Relaxed structures: PtNiCuAl3

In PtNiCuAl3, every Pt atom was replaced by Ru or Ir. Each began in the structure of PtNiCuAl3, and the atoms and the lattice relaxed within its symmetry.

PtNiCuAl3 (P4mm), relaxed in r2SCAN (our DFT code):
{"group": "P4mm", "cell": {"a": 2.98, "c": 8.805}, "sites": [["Al", "1b", 0.5, 0.5, 0.1592], ["Al", "1b", 0.5, 0.5, 0.5167], ["Al", "1b", 0.5, 0.5, 0.8247], ["Cu", "1a", 0, 0, 0.9911], ["Ni", "1a", 0, 0, 0.6724], ["Pt", "1a", 0, 0, 0.3358]]}

PtNiCuAl3 (P4mm), relaxed in PBEsol (our DFT code):
{"group": "P4mm", "cell": {"a": 2.977, "c": 8.794}, "sites": [["Al", "1b", 0.5, 0.5, 0.1591], ["Al", "1b", 0.5, 0.5, 0.5166], ["Al", "1b", 0.5, 0.5, 0.8248], ["Cu", "1a", 0, 0, 0.9911], ["Ni", "1a", 0, 0, 0.6725], ["Pt", "1a", 0, 0, 0.3359]]}

PtNiCuAl3 (P4mm), relaxed in rev-vdW-DF2 (VASP):
{"group": "P4mm", "cell": {"a": 3.001, "c": 8.823}, "sites": [["Al", "1b", 0.5, 0.5, 0.1598], ["Al", "1b", 0.5, 0.5, 0.5162], ["Al", "1b", 0.5, 0.5, 0.8245], ["Cu", "1a", 0, 0, 0.9912], ["Ni", "1a", 0, 0, 0.6724], ["Pt", "1a", 0, 0, 0.3359]]}

PtNiCuAl3 (P4mm), relaxed in r2SCAN-L (VASP):
{"group": "P4mm", "cell": {"a": 2.986, "c": 8.835}, "sites": [["Al", "1b", 0.5, 0.5, 0.1583], ["Al", "1b", 0.5, 0.5, 0.5177], ["Al", "1b", 0.5, 0.5, 0.8246], ["Cu", "1a", 0, 0, 0.9905], ["Ni", "1a", 0, 0, 0.6732], ["Pt", "1a", 0, 0, 0.3358]]}

PtNiCuAl3 (P4mm), relaxed in HSE06 (our DFT code):
{"group": "P4mm", "cell": {"a": 2.985, "c": 8.854}, "sites": [["Al", "1b", 0.5, 0.5, 0.1622], ["Al", "1b", 0.5, 0.5, 0.516], ["Al", "1b", 0.5, 0.5, 0.8223], ["Cu", "1a", 0, 0, 0.9913], ["Ni", "1a", 0, 0, 0.6728], ["Pt", "1a", 0, 0, 0.3353]]}

PtNiCuAl3 (P4mm), relaxed in HSEsol (our DFT code):
{"group": "P4mm", "cell": {"a": 2.961, "c": 8.802}, "sites": [["Al", "1b", 0.5, 0.5, 0.1612], ["Al", "1b", 0.5, 0.5, 0.5166], ["Al", "1b", 0.5, 0.5, 0.8227], ["Cu", "1a", 0, 0, 0.991], ["Ni", "1a", 0, 0, 0.6731], ["Pt", "1a", 0, 0, 0.3353]]}

RuNiCuAl3 (P4mm), relaxed in r2SCAN (our DFT code):
{"group": "P4mm", "cell": {"a": 2.974, "c": 8.616}, "sites": [["Al", "1b", 0.5, 0.5, 0.1727], ["Al", "1b", 0.5, 0.5, 0.5013], ["Al", "1b", 0.5, 0.5, 0.8252], ["Cu", "1a", 0, 0, 0.9964], ["Ni", "1a", 0, 0, 0.67], ["Ru", "1a", 0, 0, 0.3346]]}

RuNiCuAl3 (P4mm), relaxed in rev-vdW-DF2 (VASP):
{"group": "P4mm", "cell": {"a": 2.987, "c": 8.663}, "sites": [["Al", "1b", 0.5, 0.5, 0.1728], ["Al", "1b", 0.5, 0.5, 0.5016], ["Al", "1b", 0.5, 0.5, 0.8248], ["Cu", "1a", 0, 0, 0.9965], ["Ni", "1a", 0, 0, 0.6697], ["Ru", "1a", 0, 0, 0.3346]]}

RuNiCuAl3 (P4mm), relaxed in HSEsol (our DFT code):
{"group": "P4mm", "cell": {"a": 2.947, "c": 8.637}, "sites": [["Al", "1b", 0.5, 0.5, 0.1758], ["Al", "1b", 0.5, 0.5, 0.4998], ["Al", "1b", 0.5, 0.5, 0.8233], ["Cu", "1a", 0, 0, 0.9977], ["Ni", "1a", 0, 0, 0.6682], ["Ru", "1a", 0, 0, 0.3352]]}

IrNiCuAl3 (P4mm), relaxed in rev-vdW-DF2 (VASP):
{"group": "P4mm", "cell": {"a": 2.967, "c": 8.787}, "sites": [["Al", "1b", 0.5, 0.5, 0.1637], ["Al", "1b", 0.5, 0.5, 0.5121], ["Al", "1b", 0.5, 0.5, 0.825], ["Cu", "1a", 0, 0, 0.9939], ["Ir", "1a", 0, 0, 0.3359], ["Ni", "1a", 0, 0, 0.6695]]}

IrNiCuAl3 (P4mm), relaxed in r2SCAN-L (VASP):
{"group": "P4mm", "cell": {"a": 2.958, "c": 8.761}, "sites": [["Al", "1b", 0.5, 0.5, 0.1629], ["Al", "1b", 0.5, 0.5, 0.5128], ["Al", "1b", 0.5, 0.5, 0.8253], ["Cu", "1a", 0, 0, 0.9935], ["Ir", "1a", 0, 0, 0.3359], ["Ni", "1a", 0, 0, 0.6696]]}

IrNiCuAl3 (P4mm), relaxed in HSE06 (our DFT code):
{"group": "P4mm", "cell": {"a": 2.944, "c": 8.82}, "sites": [["Al", "1b", 0.5, 0.5, 0.1663], ["Al", "1b", 0.5, 0.5, 0.5122], ["Al", "1b", 0.5, 0.5, 0.8227], ["Cu", "1a", 0, 0, 0.9945], ["Ir", "1a", 0, 0, 0.3363], ["Ni", "1a", 0, 0, 0.668]]}

IrNiCuAl3 (P4mm), relaxed in HSEsol (our DFT code):
{"group": "P4mm", "cell": {"a": 2.925, "c": 8.752}, "sites": [["Al", "1b", 0.5, 0.5, 0.1654], ["Al", "1b", 0.5, 0.5, 0.5125], ["Al", "1b", 0.5, 0.5, 0.8232], ["Cu", "1a", 0, 0, 0.9945], ["Ir", "1a", 0, 0, 0.3362], ["Ni", "1a", 0, 0, 0.6682]]}

IrNiCuAl3 (P4mm), relaxed in LDA (SIESTA):
{"group": "P4mm", "cell": {"a": 2.919, "c": 8.643}, "sites": [["Al", "1b", 0.5, 0.5, 0.1618], ["Al", "1b", 0.5, 0.5, 0.5132], ["Al", "1b", 0.5, 0.5, 0.8258], ["Cu", "1a", 0, 0, 0.9933], ["Ir", "1a", 0, 0, 0.3359], ["Ni", "1a", 0, 0, 0.6701]]}
